Relaxed structures: Bi2InSbTe6

One point defect at a time was put into Bi2InSbTe6: Te vacancy (site 1 of 6); Te-on-Bi antisite (site 1 of 2). The perfect cell has 30 atoms. Its lattice was held, and the atoms relaxed.

Bi2InSbTe6 (Cm), relaxed in PBE+D3(BJ) (VASP):
{"group": "Cm", "cell": {"a": 7.494, "b": 4.326, "c": 19.993, "beta": 97.18}, "sites": [["Bi", "2a", 0.1984, 0.5, 0.0951], ["Bi", "2a", 0.3011, 0.5, 0.4031], ["In", "2a", 0.2985, 0, 0.8956], ["Sb", "2a", 0.2014, 0, 0.6041], ["Te", "2a", 0.0019, 0.5, 0.5056], ["Te", "2a", 0.1044, 0, 0.3133], ["Te", "2a", 0.1066, 0.5, 0.8199], ["Te", "2a", 0.3946, 0, 0.1839], ["Te", "2a", 0.3962, 0.5, 0.6885], ["Te", "2a", 0.4968, 0.5, 0.9909]]}

A neutral Te vacancy (site 1 of 6) in Bi2InSbTe6 (Cm), 30-atom cell, relaxed in PBE+D3(BJ) (VASP):
29
Lattice="6.4897 -3.7468 0 6.4897 3.7468 0 -2.1632 1.2489 19.8365" pbc="T T T"
Bi 2.165 1.247 1.828
Bi 6.492 1.248 1.828
Bi 4.328 -2.499 2.046
Te 2.098 -1.212 3.666
Te 6.557 -1.212 3.664
Te 4.328 2.421 3.664
Te -0.015 0.009 6.207
Te 4.322 -0.02 6.206
Te 8.668 0.013 6.206
Bi 4.332 -2.501 8.006
Bi 6.48 1.245 7.983
Bi 2.162 1.259 7.983
Te 6.496 -1.244 10.022
Te 4.326 2.49 10.022
Te 2.155 -1.244 10.054
Sb -0.003 0.002 11.98
Sb 4.326 -0.001 11.979
Sb 8.653 0.001 11.979
Te 4.284 -2.474 13.664
Te 2.162 1.203 13.665
Te 6.529 1.274 13.665
Te 6.492 -1.249 16.104
Te 4.328 2.496 16.104
In -0.242 0.139 17.87
In 4.568 0.136 17.871
In 2.166 3.47 17.871
Te 4.195 -2.422 19.636
Te 2.164 1.095 19.632
Te 6.623 1.325 19.632

A neutral Te-on-Bi antisite (site 1 of 2) in Bi2InSbTe6 (Cm), 30-atom cell, relaxed in PBE+D3(BJ) (VASP):
30
Lattice="6.4897 -3.7468 0 6.4897 3.7468 0 -2.1632 1.2489 19.8365" pbc="T T T"
Bi 4.328 -2.499 1.899
Bi 2.165 1.248 1.899
Te 6.491 1.248 1.865
Te 6.491 -1.21 3.668
Te 4.362 2.478 3.671
Te 8.619 2.477 3.668
Te 0 0.042 6.165
Te 4.29 -0.021 6.165
Te 8.688 -0.02 6.165
Bi 6.488 1.25 7.939
Bi 4.326 -2.498 7.978
Bi 2.163 1.25 7.978
Te 6.489 -1.234 9.998
Te 4.339 2.491 9.999
Te 8.639 2.49 9.998
Sb 0 0.003 11.968
Sb 4.323 -0.001 11.968
Sb 8.654 0 11.969
Te 6.488 1.25 13.645
Te 4.326 -2.497 13.65
Te 2.162 1.249 13.65
Te 2.163 -1.248 16.275
Te 6.489 -1.249 16.275
Te 4.325 2.499 16.293
In 0.008 0.004 17.784
In 4.327 -0.009 17.784
In 8.644 0.005 17.785
Te 2.189 1.262 19.734
Te 6.468 1.261 19.731
Te 4.328 4.967 19.734
